Relaxed structures: TiCo2Al

In TiCo2Al, one Ti atom in 8 was replaced by Sc, Mo or W. All runs used one cell of 32 atoms, in which the atoms and the lattice relaxed.

Sc substituting for Ti in TiCo2Al (Fm-3m), 1 in 8, spin-polarized, relaxed in r2SCAN:
{"group": "Fm-3m", "cell": {"a": 11.629}, "sites": [["Al", "8c", 0.25, 0.25, 0.25], ["Al", "24e", 0, 0, 0.2508], ["Co", "32f", 0.1249, 0.1249, 0.3751], ["Co", "32f", 0.1278, 0.1278, 0.1278], ["Sc", "4a", 0, 0, 0], ["Ti", "4b", 0, 0, 0.5], ["Ti", "24d", 0, 0.25, 0.25]]}

Sc substituting for Ti in TiCo2Al (Fm-3m), 1 in 8, spin-polarized, relaxed in PBEsol:
{"group": "Fm-3m", "cell": {"a": 11.555}, "sites": [["Al", "8c", 0.25, 0.25, 0.25], ["Al", "24e", 0, 0, 0.2507], ["Co", "32f", 0.1248, 0.1248, 0.3752], ["Co", "32f", 0.1278, 0.1278, 0.1278], ["Sc", "4a", 0, 0, 0], ["Ti", "4b", 0, 0, 0.5], ["Ti", "24d", 0, 0.25, 0.25]]}

Sc substituting for Ti in TiCo2Al (Fm-3m), 1 in 8, spin-polarized, relaxed in r2SCAN+rVV10:
{"group": "Fm-3m", "cell": {"a": 11.6}, "sites": [["Al", "8c", 0.25, 0.25, 0.25], ["Al", "24e", 0, 0, 0.2507], ["Co", "32f", 0.1249, 0.1249, 0.3751], ["Co", "32f", 0.1277, 0.1277, 0.1277], ["Sc", "4a", 0, 0, 0], ["Ti", "4b", 0, 0, 0.5], ["Ti", "24d", 0, 0.25, 0.25]]}

Mo substituting for Ti in TiCo2Al (Fm-3m), 1 in 8, spin-polarized, relaxed in r2SCAN:
{"group": "Fm-3m", "cell": {"a": 11.623}, "sites": [["Al", "8c", 0.25, 0.25, 0.25], ["Al", "24e", 0, 0, 0.2508], ["Co", "32f", 0.1242, 0.1242, 0.1242], ["Co", "32f", 0.1249, 0.1249, 0.3751], ["Mo", "4a", 0, 0, 0], ["Ti", "4b", 0, 0, 0.5], ["Ti", "24d", 0, 0.25, 0.25]]}

Mo substituting for Ti in TiCo2Al (Fm-3m), 1 in 8, spin-polarized, relaxed in PBEsol:
{"group": "Fm-3m", "cell": {"a": 11.547}, "sites": [["Al", "8c", 0.25, 0.25, 0.25], ["Al", "24e", 0, 0, 0.2507], ["Co", "32f", 0.1244, 0.1244, 0.1244], ["Co", "32f", 0.125, 0.125, 0.375], ["Mo", "4a", 0, 0, 0], ["Ti", "4b", 0, 0, 0.5], ["Ti", "24d", 0, 0.25, 0.25]]}

Mo substituting for Ti in TiCo2Al (Fm-3m), 1 in 8, spin-polarized, relaxed in r2SCAN+rVV10:
{"group": "Fm-3m", "cell": {"a": 11.595}, "sites": [["Al", "8c", 0.25, 0.25, 0.25], ["Al", "24e", 0, 0, 0.2508], ["Co", "32f", 0.1243, 0.1243, 0.1243], ["Co", "32f", 0.1249, 0.1249, 0.3751], ["Mo", "4a", 0, 0, 0], ["Ti", "4b", 0, 0, 0.5], ["Ti", "24d", 0, 0.25, 0.25]]}

W substituting for Ti in TiCo2Al (Fm-3m), 1 in 8, spin-polarized, relaxed in r2SCAN:
{"group": "Fm-3m", "cell": {"a": 11.624}, "sites": [["Al", "8c", 0.25, 0.25, 0.25], ["Al", "24e", 0, 0, 0.2511], ["Co", "32f", 0.1239, 0.1239, 0.1239], ["Co", "32f", 0.1251, 0.1251, 0.3749], ["Ti", "4b", 0, 0, 0.5], ["Ti", "24d", 0, 0.25, 0.25], ["W", "4a", 0, 0, 0]]}

W substituting for Ti in TiCo2Al (Fm-3m), 1 in 8, spin-polarized, relaxed in PBEsol:
{"group": "Fm-3m", "cell": {"a": 11.55}, "sites": [["Al", "8c", 0.25, 0.25, 0.25], ["Al", "24e", 0, 0, 0.2512], ["Co", "32f", 0.124, 0.124, 0.124], ["Co", "32f", 0.1251, 0.1251, 0.3749], ["Ti", "4b", 0, 0, 0.5], ["Ti", "24d", 0, 0.25, 0.25], ["W", "4a", 0, 0, 0]]}

W substituting for Ti in TiCo2Al (Fm-3m), 1 in 8, spin-polarized, relaxed in r2SCAN+rVV10:
{"group": "Fm-3m", "cell": {"a": 11.596}, "sites": [["Al", "8c", 0.25, 0.25, 0.25], ["Al", "24e", 0, 0, 0.2511], ["Co", "32f", 0.1239, 0.1239, 0.1239], ["Co", "32f", 0.1251, 0.1251, 0.3749], ["Ti", "4b", 0, 0, 0.5], ["Ti", "24d", 0, 0.25, 0.25], ["W", "4a", 0, 0, 0]]}
